Relaxed structures: PbCdS2

In PbCdS2, every Cd atom was replaced by Ca or Sn. Each began in the structure of PbCdS2, and the atoms and the lattice relaxed within its symmetry.

PbCdS2 (R-3m), relaxed in r2SCAN (our DFT code):
{"group": "R-3m", "cell": {"a": 4.035, "c": 19.827}, "sites": [["Cd", "3b", 0, 0, 0.5], ["Pb", "3a", 0, 0, 0], ["S", "6c", 0, 0, 0.2412]]}

PbCdS2 (R-3m), relaxed in TM (VASP):
{"group": "R-3m", "cell": {"a": 4.016, "c": 19.696}, "sites": [["Cd", "3b", 0, 0, 0.5], ["Pb", "3a", 0, 0, 0], ["S", "6c", 0, 0, 0.2409]]}

PbCdS2 (R-3m), relaxed in r2SCAN+rVV10+SOC (our DFT code):
{"group": "R-3m", "cell": {"a": 4.01, "c": 19.734}, "sites": [["Cd", "3b", 0, 0, 0.5], ["Pb", "3a", 0, 0, 0], ["S", "6c", 0, 0, 0.241]]}

PbCdS2 (R-3m), relaxed in WC (SIESTA):
{"group": "R-3m", "cell": {"a": 4.021, "c": 19.605}, "sites": [["Cd", "3b", 0, 0, 0.5], ["Pb", "3a", 0, 0, 0], ["S", "6c", 0, 0, 0.2407]]}

PbCaS2 (R-3m), relaxed in r2SCAN (our DFT code):
{"group": "R-3m", "cell": {"a": 4.118, "c": 20.456}, "sites": [["Ca", "3b", 0, 0, 0.5], ["Pb", "3a", 0, 0, 0], ["S", "6c", 0, 0, 0.2446]]}

PbCaS2 (R-3m), relaxed in TM (VASP):
{"group": "R-3m", "cell": {"a": 4.089, "c": 20.44}, "sites": [["Ca", "3b", 0, 0, 0.5], ["Pb", "3a", 0, 0, 0], ["S", "6c", 0, 0, 0.2445]]}

PbCaS2 (R-3m), relaxed in r2SCAN+rVV10+SOC (our DFT code):
{"group": "R-3m", "cell": {"a": 4.094, "c": 20.377}, "sites": [["Ca", "3b", 0, 0, 0.5], ["Pb", "3a", 0, 0, 0], ["S", "6c", 0, 0, 0.2445]]}

PbCaS2 (R-3m), relaxed in WC (SIESTA):
{"group": "R-3m", "cell": {"a": 4.093, "c": 20.298}, "sites": [["Ca", "3b", 0, 0, 0.5], ["Pb", "3a", 0, 0, 0], ["S", "6c", 0, 0, 0.2442]]}

PbSnS2 (R-3m), relaxed in r2SCAN (our DFT code):
{"group": "R-3m", "cell": {"a": 4.169, "c": 20.426}, "sites": [["Pb", "3a", 0, 0, 0], ["S", "6c", 0, 0, 0.2472], ["Sn", "3b", 0, 0, 0.5]]}

PbSnS2 (R-3m), relaxed in TM (VASP):
{"group": "R-3m", "cell": {"a": 4.134, "c": 20.273}, "sites": [["Pb", "3a", 0, 0, 0], ["S", "6c", 0, 0, 0.2468], ["Sn", "3b", 0, 0, 0.5]]}

PbSnS2 (R-3m), relaxed in r2SCAN+rVV10+SOC (our DFT code):
{"group": "R-3m", "cell": {"a": 4.132, "c": 20.294}, "sites": [["Pb", "3a", 0, 0, 0], ["S", "6c", 0, 0, 0.2466], ["Sn", "3b", 0, 0, 0.5]]}

PbSnS2 (R-3m), relaxed in WC (SIESTA):
{"group": "R-3m", "cell": {"a": 4.144, "c": 20.312}, "sites": [["Pb", "3a", 0, 0, 0], ["S", "6c", 0, 0, 0.2472], ["Sn", "3b", 0, 0, 0.5]]}
